Relaxed structures: MgScPd4Sn2

Films of MgScPd4Sn2 with (11-20) faces were cut to different thicknesses. Each has the bulk's composition, and bare surfaces. Indices refer to the conventional cell of the ordered crystal (R-3m). On the cubic axes of the simpler crystal in which Mg and Sc aren't told apart, (11-20) is of the type {110}. The in-plane lattice was held at the bulk's, and all atoms relaxed.

MgScPd4Sn2 (R-3m), relaxed in PBEsol:
{"group": "R-3m", "cell": {"a": 4.564, "c": 22.371}, "sites": [["Mg", "3b", 0, 0, 0.5], ["Pd", "6c", 0, 0, 0.1252], ["Pd", "6c", 0, 0, 0.3752], ["Sc", "3a", 0, 0, 0], ["Sn", "6c", 0, 0, 0.2496]]}

The (11-20) surface of MgScPd4Sn2 (R-3m), 4.6 Å film, relaxed in r2SCAN:
16
Lattice="7.9574 -0.0002 0 -2.6503 7.4998 0 0 0 15.2822" pbc="T T F"
Mg 3.979 0 6.434
Sn 1.331 1.921 6.424
Sn 3.976 5.578 6.424
Sc -1.325 3.75 6.506
Pd 6.71 0.885 6.65
Pd -1.403 6.615 6.65
Pd 3.975 2.825 6.701
Pd 1.332 4.675 6.701
Pd 2.658 0.925 8.581
Pd -0.078 2.865 8.632
Pd 5.385 4.635 8.632
Pd 2.65 6.574 8.581
Sc 0 0 8.776
Mg 2.654 3.75 8.848
Sn 5.301 1.828 8.858
Sn 0.006 5.671 8.858

The (11-20) surface of MgScPd4Sn2 (R-3m), 4.6 Å film, relaxed in PBEsol:
16
Lattice="7.9086 0 0 -2.6339 7.4534 0 0 0 15.2822" pbc="T T F"
Mg 3.954 0 6.395
Sn 1.325 1.905 6.429
Sn 3.95 5.549 6.429
Sc -1.317 3.727 6.49
Pd 6.678 0.876 6.664
Pd 3.935 2.82 6.71
Pd 1.34 4.633 6.71
Pd -1.403 6.577 6.664
Pd 2.657 0.906 8.572
Pd -0.086 2.851 8.618
Pd 5.361 4.603 8.618
Pd 2.618 6.547 8.572
Sc 0 0 8.792
Sn 5.267 1.822 8.853
Mg 2.637 3.727 8.888
Sn 0.008 5.631 8.853

The (11-20) surface of MgScPd4Sn2 (R-3m), 6.8 Å film, relaxed in r2SCAN:
24
Lattice="7.9574 -0.0002 0 -2.6503 7.4998 0 0 0 17.5644" pbc="T T F"
Sn 1.33 1.901 6.366
Sn 3.977 5.599 6.366
Mg 3.979 0 6.49
Sc -1.325 3.75 6.469
Pd 6.675 0.896 6.622
Pd -1.368 6.603 6.622
Pd 3.947 2.833 6.655
Pd 1.36 4.667 6.655
Sc 0 0 8.782
Pd 2.538 1.033 8.782
Sn 5.267 1.813 8.782
Pd -0.07 2.867 8.782
Mg 2.654 3.75 8.782
Pd 5.378 4.633 8.782
Sn 0.041 5.686 8.782
Pd 2.769 6.466 8.782
Pd 6.675 0.896 10.942
Pd 3.947 2.833 10.909
Pd 1.36 4.667 10.909
Pd -1.368 6.603 10.942
Mg 3.979 0 11.075
Sc -1.325 3.75 11.095
Sn 1.33 1.901 11.198
Sn 3.977 5.599 11.198

The (11-20) surface of MgScPd4Sn2 (R-3m), 6.8 Å film, relaxed in PBEsol:
24
Lattice="7.9086 0 0 -2.6339 7.4534 0 0 0 17.5644" pbc="T T F"
Sn 1.319 1.889 6.391
Sn 3.955 5.564 6.391
Mg 3.954 0 6.464
Sc -1.317 3.727 6.471
Pd 6.636 0.892 6.632
Pd -1.361 6.562 6.632
Pd 3.925 2.815 6.661
Pd 1.35 4.639 6.661
Sc 0 0 8.782
Pd 2.535 1.015 8.782
Sn 5.236 1.801 8.782
Pd -0.071 2.849 8.782
Mg 2.637 3.727 8.782
Pd 5.345 4.604 8.782
Sn 0.039 5.652 8.782
Pd 2.74 6.439 8.782
Pd 6.636 0.892 10.933
Pd 3.925 2.815 10.903
Pd 1.35 4.639 10.903
Pd -1.361 6.562 10.933
Mg 3.954 0 11.1
Sc -1.317 3.727 11.094
Sn 1.319 1.889 11.174
Sn 3.955 5.564 11.174

The (11-20) surface of MgScPd4Sn2 (R-3m), 9.1 Å film, relaxed in r2SCAN:
32
Lattice="7.9574 -0.0002 0 -2.6503 7.4998 0 0 0 19.8466" pbc="T T F"
Sn 1.337 1.899 6.362
Sn 3.97 5.601 6.362
Mg 3.979 0 6.497
Sc -1.325 3.75 6.481
Pd 6.707 0.879 6.606
Pd -1.4 6.621 6.606
Pd 3.906 2.865 6.697
Pd 1.401 4.635 6.697
Pd 2.589 0.994 8.739
Pd -0.019 2.842 8.72
Pd 5.326 4.657 8.72
Pd 2.718 6.506 8.739
Sc 0 0 8.786
Sn 5.299 1.836 8.754
Sn 0.008 5.663 8.754
Mg 2.654 3.75 8.898
Mg 3.979 0 10.948
Pd 6.652 0.907 11.127
Sn 1.333 1.913 11.093
Pd 4.043 2.756 11.108
Sc -1.325 3.75 11.06
Pd 1.264 4.744 11.108
Sn 3.974 5.586 11.093
Pd -1.345 6.592 11.127
Pd 2.727 0.885 13.15
Pd 2.58 6.615 13.15
Pd -0.075 2.871 13.241
Pd 5.382 4.629 13.241
Mg 2.654 3.75 13.349
Sc 0 0 13.366
Sn 5.295 1.851 13.484
Sn 0.012 5.649 13.484

The (11-20) surface of MgScPd4Sn2 (R-3m), 9.1 Å film, relaxed in PBEsol:
32
Lattice="7.9086 0 0 -2.6339 7.4534 0 0 0 19.8466" pbc="T T F"
Sn 1.326 1.888 6.382
Sn 3.949 5.566 6.382
Mg 3.954 0 6.479
Sc -1.317 3.727 6.486
Pd 6.667 0.874 6.626
Pd -1.393 6.579 6.626
Pd 3.884 2.846 6.713
Pd 1.39 4.608 6.713
Pd 2.58 0.981 8.735
Pd -0.022 2.827 8.722
Pd 5.296 4.627 8.722
Pd 2.695 6.472 8.735
Sc 0 0 8.797
Sn 5.269 1.826 8.771
Sn 0.005 5.628 8.771
Mg 2.637 3.727 8.905
Mg 3.954 0 10.942
Sc -1.317 3.727 11.05
Pd 6.613 0.9 11.125
Sn 1.322 1.901 11.076
Pd 4.011 2.745 11.112
Pd 1.263 4.708 11.112
Sn 3.952 5.553 11.076
Pd -1.339 6.553 11.125
Pd 2.707 0.881 13.134
Pd 2.567 6.572 13.134
Pd -0.076 2.853 13.22
Pd 5.35 4.601 13.22
Sc 0 0 13.36
Mg 2.637 3.727 13.368
Sn 5.265 1.839 13.464
Sn 0.009 5.614 13.464

The (11-20) surface of MgScPd4Sn2 (R-3m), 11.4 Å film, relaxed in r2SCAN:
40
Lattice="7.9574 -0.0002 0 -2.6503 7.4998 0 0 0 22.1288" pbc="T T F"
Sn 1.349 1.891 6.374
Sc -1.325 3.75 6.431
Sn 3.959 5.609 6.374
Mg 3.979 0 6.481
Pd 6.71 0.882 6.609
Pd -1.403 6.617 6.609
Pd 3.912 2.862 6.666
Pd 1.395 4.638 6.666
Sn 5.289 1.842 8.722
Pd -0.042 2.851 8.708
Pd 5.35 4.648 8.708
Sn 0.018 5.658 8.722
Sc 0 0 8.791
Pd 2.608 0.981 8.798
Pd 2.699 6.519 8.798
Mg 2.654 3.75 8.858
Mg 3.979 0 11.064
Pd 6.551 0.919 11.064
Sn 1.282 1.907 11.064
Pd 4 2.764 11.064
Sc -1.325 3.75 11.064
Pd 1.307 4.736 11.064
Sn 4.026 5.593 11.064
Pd -1.244 6.581 11.064
Sc 0 0 13.338
Pd 2.608 0.981 13.331
Mg 2.654 3.75 13.271
Pd 2.699 6.519 13.331
Sn 5.289 1.842 13.407
Pd -0.042 2.851 13.42
Pd 5.35 4.648 13.42
Sn 0.018 5.658 13.407
Pd 6.71 0.882 15.52
Pd 3.912 2.862 15.463
Pd 1.395 4.638 15.463
Pd -1.403 6.617 15.52
Mg 3.979 0 15.648
Sc -1.325 3.75 15.698
Sn 1.349 1.891 15.755
Sn 3.959 5.609 15.755

The (11-20) surface of MgScPd4Sn2 (R-3m), 11.4 Å film, relaxed in PBEsol:
40
Lattice="7.9086 0 0 -2.6339 7.4534 0 0 0 22.1288" pbc="T T F"
Sn 1.339 1.879 6.409
Sc -1.317 3.727 6.448
Sn 3.936 5.575 6.409
Mg 3.954 0 6.476
Pd 6.671 0.878 6.636
Pd -1.396 6.576 6.636
Pd 3.89 2.844 6.689
Pd 1.385 4.609 6.689
Sn 5.258 1.829 8.742
Pd -0.047 2.835 8.72
Pd 5.322 4.618 8.72
Sn 0.017 5.624 8.742
Sc 0 0 8.807
Pd 2.595 0.972 8.807
Pd 2.68 6.481 8.807
Mg 2.637 3.727 8.872
Mg 3.954 0 11.064
Pd 6.517 0.913 11.064
Sn 1.27 1.896 11.064
Pd 3.976 2.746 11.064
Sc -1.317 3.727 11.064
Pd 1.299 4.708 11.064
Sn 4.005 5.558 11.064
Pd -1.242 6.54 11.064
Sc 0 0 13.322
Pd 2.595 0.972 13.322
Mg 2.637 3.727 13.257
Pd 2.68 6.481 13.322
Sn 5.258 1.829 13.387
Pd -0.047 2.835 13.408
Pd 5.322 4.618 13.408
Sn 0.017 5.624 13.387
Pd 3.89 2.844 15.44
Pd 1.385 4.609 15.44
Pd 6.671 0.878 15.493
Pd -1.396 6.576 15.493
Mg 3.954 0 15.653
Sn 1.339 1.879 15.72
Sc -1.317 3.727 15.681
Sn 3.936 5.575 15.72
